Relaxed structures: ZrTiN2

In ZrTiN2, every Ti atom was replaced by V or Hf. Each began in the structure of ZrTiN2, and the atoms and the lattice relaxed within its symmetry.

ZrVN2 (Pmmn), relaxed in PBE (Quantum ESPRESSO):
{"group": "Pmmn", "origin": 2, "cell": {"a": 3.008, "b": 5.342, "c": 5.145}, "sites": [["N", "4e", 0.25, 0.0068, 0.271], ["V", "2b", 0.25, 0.75, 0.5847], ["Zr", "2a", 0.25, 0.25, 0.9084]]}

ZrVN2 (Pmmn), held on the lattice of ZrTiN2, relaxed in PBE (Quantum ESPRESSO):
{"group": "Pmmn", "origin": 2, "cell": {"a": 3.082, "b": 5.321, "c": 5.305}, "sites": [["N", "4e", 0.25, 0.0056, 0.2708], ["V", "2b", 0.25, 0.75, 0.5833], ["Zr", "2a", 0.25, 0.25, 0.9074]]}
